Relaxed structures: TiMoS3Te

One point defect at a time was put into TiMoS3Te: S vacancy (site 1 of 3); S vacancy (site 2 of 3); Te-on-Mo antisite. The perfect cell has 24 atoms. Its lattice was held, and the atoms relaxed.

TiMoS3Te (P3m1), spin-polarized, relaxed in PBE+D3(BJ) (VASP):
{"group": "P3m1", "cell": {"a": 3.316, "c": 12.081}, "sites": [["Mo", "1c", "2/3", "1/3", 0.2698], ["S", "1a", 0, 0, 0.3897], ["S", "1c", "2/3", "1/3", 0.6203], ["S", "1c", "2/3", "1/3", 0.8679], ["Te", "1a", 0, 0, 0.1096], ["Ti", "1a", 0, 0, 0.7428]]}

A neutral S vacancy (site 1 of 3) in TiMoS3Te (P3m1), 24-atom cell, spin-polarized, relaxed in PBE+D3(BJ) (VASP):
{"group": "P3m1", "cell": {"a": 6.633, "c": 12.081}, "sites": [["Mo", "1a", 0, 0, 0.2694], ["Mo", "3d", 0.0002, 0.5001, 0.2674], ["S", "1a", 0, 0, 0.6834], ["S", "1c", "2/3", "1/3", 0.3877], ["S", "3d", 0.1671, 0.3342, 0.3886], ["S", "3d", 0.5017, 0.0033, 0.8677], ["S", "3d", 0.5031, 0.0063, 0.6116], ["Te", "1c", "2/3", "1/3", 0.1085], ["Te", "3d", 0.1658, 0.3315, 0.1087], ["Ti", "1c", "2/3", "1/3", 0.7412], ["Ti", "3d", 0.1905, 0.381, 0.7365]]}

A neutral S vacancy (site 2 of 3) in TiMoS3Te (P3m1), 24-atom cell, spin-polarized, relaxed in PBE+D3(BJ) (VASP):
{"group": "P3m1", "cell": {"a": 6.633, "c": 12.081}, "sites": [["Mo", "1a", 0, 0, 0.2742], ["Mo", "3d", 0.0003, 0.5001, 0.2722], ["S", "1a", 0, 0, 0.8043], ["S", "1c", "2/3", "1/3", 0.3923], ["S", "3d", 0.1672, 0.3343, 0.3932], ["S", "3d", 0.5011, 0.0021, 0.8744], ["S", "3d", 0.5034, 0.0069, 0.6184], ["Te", "1c", "2/3", "1/3", 0.1133], ["Te", "3d", 0.1656, 0.3313, 0.1132], ["Ti", "1c", "2/3", "1/3", 0.7453], ["Ti", "3d", 0.1901, 0.3803, 0.7454]]}

A neutral Te-on-Mo antisite in TiMoS3Te (P3m1), 24-atom cell, spin-polarized, relaxed in PBE+D3(BJ) (VASP):
{"group": "P3m1", "cell": {"a": 6.633, "c": 12.081}, "sites": [["Mo", "3d", 0.0021, 0.5011, 0.2649], ["S", "1a", 0, 0, 0.6179], ["S", "1a", 0, 0, 0.8655], ["S", "1c", "2/3", "1/3", 0.3819], ["S", "3d", 0.188, 0.376, 0.4013], ["S", "3d", 0.5001, 0.0001, 0.8674], ["S", "3d", 0.5011, 0.0022, 0.6211], ["Te", "1a", 0, 0, 0.3053], ["Te", "1c", "2/3", "1/3", 0.1069], ["Te", "3d", 0.1729, 0.3458, 0.0964], ["Ti", "1c", "2/3", "1/3", 0.7454], ["Ti", "3d", 0.166, 0.3321, 0.7414]]}
